Relaxed structures: Sc2SbTe

The crystal structure of Sc2SbTe was changed from R-3m to R3m or P4/mmm. The composition was held, and the atoms and the lattice relaxed within each structure's symmetry.

Sc2SbTe (R-3m), relaxed in SCAN+rVV10 (VASP):
{"group": "R-3m", "cell": {"a": 4.137, "c": 20.401}, "sites": [["Sb", "3a", 0, 0, 0], ["Sc", "6c", 0, 0, 0.2541], ["Te", "3b", 0, 0, 0.5]]}

Sc2SbTe (R-3m), relaxed in rSCAN (VASP):
{"group": "R-3m", "cell": {"a": 4.161, "c": 20.45}, "sites": [["Sb", "3a", 0, 0, 0], ["Sc", "6c", 0, 0, 0.2543], ["Te", "3b", 0, 0, 0.5]]}

Sc2SbTe (R3m), relaxed in SCAN+rVV10 (VASP):
{"group": "R3m", "cell": {"a": 4.066, "c": 21.281}, "sites": [["Sb", "3a", 0, 0, 0.4136], ["Sc", "3a", 0, 0, 0.0002], ["Sc", "3a", 0, 0, 0.8227], ["Te", "3a", 0, 0, 0.2436]]}

Sc2SbTe (R3m), relaxed in rSCAN (VASP):
{"group": "R3m", "cell": {"a": 4.088, "c": 21.382}, "sites": [["Sb", "3a", 0, 0, 0.5862], ["Sc", "3a", 0, 0, 0.1773], ["Sc", "3a", 0, 0, 0.9997], ["Te", "3a", 0, 0, 0.7567]]}

Sc2SbTe (P4/mmm), relaxed in SCAN+rVV10 (VASP):
{"group": "P4/mmm", "cell": {"a": 4.146, "c": 5.852}, "sites": [["Sb", "1b", 0, 0, 0.5], ["Sc", "1a", 0, 0, 0], ["Sc", "1d", 0.5, 0.5, 0.5], ["Te", "1c", 0.5, 0.5, 0]]}
